Relaxed structures: Ge2Si

Films of Ge2Si with (100) faces were cut to different thicknesses. Hydrogen caps every broken bond. Indices refer to the conventional cell of the ordered crystal (C2/m). On the cubic axes of the simpler crystal in which Si and Ge aren't told apart, (100) is of the type {110}. The in-plane lattice was held at the bulk's, and all atoms relaxed.

The (100) surface of Ge2Si (C2/m), 6.0 Å film, hydrogen-capped, relaxed in PBE (GPAW):
10
Lattice="4.0063 0 0 0 5.6569 0 0 0 19.5001" pbc="T T F"
H 2.003 2.975 6.498
H 0 5.474 6.552
Si 0 0.701 7.772
Ge 2.003 2.055 7.767
Ge 0 4.964 9.741
Ge 2.003 3.516 9.76
Ge 0 0.768 11.733
Si 2.003 2.122 11.728
H 2.003 3.006 12.948
H 0 5.505 13.002

The (100) surface of Ge2Si (C2/m), 12.0 Å film, hydrogen-capped, relaxed in PBE (GPAW):
16
Lattice="4.0063 0 0 0 5.6569 0 0 0 25.5019" pbc="T T F"
H 2.003 2.99 6.519
H 0 5.488 6.535
Si 0 0.703 7.765
Ge 2.003 2.056 7.779
Ge 0 4.965 9.736
Ge 2.003 3.513 9.783
Ge 0 0.749 11.761
Si 2.003 2.139 11.785
Si 2.003 3.507 13.717
Ge 0 4.898 13.741
Ge 2.003 2.134 15.719
Ge 0 0.681 15.765
Ge 2.003 3.591 17.723
Si 0 4.943 17.737
H 0 0.158 18.967
H 2.003 2.656 18.983

The (100) surface of Ge2Si (C2/m), 18.0 Å film, hydrogen-capped, relaxed in PBE (GPAW):
22
Lattice="4.0063 0 0 0 5.6569 0 0 0 31.5037" pbc="T T F"
H 2.003 2.987 6.516
H 0 5.484 6.538
Si 0 0.702 7.767
Ge 2.003 2.054 7.777
Ge 0 4.965 9.739
Ge 2.003 3.512 9.781
Ge 0 0.748 11.766
Si 2.003 2.139 11.783
Si 2.003 3.507 13.714
Ge 0 4.897 13.748
Ge 2.003 2.135 15.721
Ge 0 0.678 15.783
Ge 2.003 3.573 17.755
Si 0 4.963 17.789
Si 0 0.674 19.721
Ge 2.003 2.065 19.738
Ge 0 4.958 21.723
Ge 2.003 3.505 21.764
Ge 0 0.759 23.726
Si 2.003 2.111 23.737
H 2.003 2.985 24.965
H 0 5.483 24.988
